Relaxed structures: ZrSi3O8

In ZrSi3O8, every Si atom was replaced by Ti or Sn. Each began in the structure of ZrSi3O8, and the atoms and the lattice relaxed within its symmetry.

ZrSi3O8 (P3m1), unstable to distortion according to a learned potential, relaxed in PBE+U (SIESTA):
{"group": "P3m1", "cell": {"a": 5.494, "c": 9.385}, "sites": [["O", "1a", 0, 0, 0.7852], ["O", "1c", "2/3", "1/3", 0.2382], ["O", "3d", 0.3336, 0.1668, 0.0127], ["O", "3d", 0.3529, 0.1765, 0.4767], ["Si", "1a", 0, 0, 0.9593], ["Si", "1c", "2/3", "1/3", 0.0646], ["Si", "1c", "2/3", "1/3", 0.4109], ["Zr", "1a", 0, 0, 0.5736]]}

ZrTi3O8 (P3m1), relaxed in PBE (Quantum ESPRESSO):
{"group": "P3m1", "cell": {"a": 6.05, "c": 9.917}, "sites": [["O", "1a", 0, 0, 0.7653], ["O", "1c", "2/3", "1/3", 0.2426], ["O", "3d", 0.3336, 0.1668, 0.0036], ["O", "3d", 0.3456, 0.1728, 0.4934], ["Ti", "1a", 0, 0, 0.9478], ["Ti", "1c", "2/3", "1/3", 0.0599], ["Ti", "1c", "2/3", "1/3", 0.4269], ["Zr", "1a", 0, 0, 0.5663]]}

ZrTi3O8 (P3m1), relaxed in PBE+U (SIESTA):
{"group": "P3m1", "cell": {"a": 6.09, "c": 9.962}, "sites": [["O", "1a", 0, 0, 0.7637], ["O", "1c", "2/3", "1/3", 0.2433], ["O", "3d", 0.3336, 0.1668, 0.0033], ["O", "3d", 0.3444, 0.1722, 0.4942], ["Ti", "1a", 0, 0, 0.9472], ["Ti", "1c", "2/3", "1/3", 0.0598], ["Ti", "1c", "2/3", "1/3", 0.4279], ["Zr", "1a", 0, 0, 0.5659]]}

ZrSn3O8 (P3m1), unstable to distortion according to a learned potential, relaxed in PBE (Quantum ESPRESSO):
{"group": "P3m1", "cell": {"a": 6.333, "c": 10.361}, "sites": [["O", "1a", 0, 0, 0.7522], ["O", "1c", "2/3", "1/3", 0.2485], ["O", "3d", 0.3335, 0.1668, 0.4991], ["O", "3d", 0.3339, 0.1669, 0.0004], ["Sn", "1a", 0, 0, 0.9398], ["Sn", "1c", "2/3", "1/3", 0.0622], ["Sn", "1c", "2/3", "1/3", 0.4352], ["Zr", "1a", 0, 0, 0.5634]]}

ZrSn3O8 (P3m1), unstable to distortion according to a learned potential, relaxed in PBE+U (SIESTA):
{"group": "P3m1", "cell": {"a": 6.387, "c": 10.417}, "sites": [["O", "1a", 0, 0, 0.752], ["O", "1c", "2/3", "1/3", 0.2512], ["O", "3d", 0.3318, 0.1659, 0.5011], ["O", "3d", 0.3382, 0.1691, 0.9949], ["Sn", "1a", 0, 0, 0.9404], ["Sn", "1c", "2/3", "1/3", 0.0642], ["Sn", "1c", "2/3", "1/3", 0.4394], ["Zr", "1a", 0, 0, 0.5648]]}
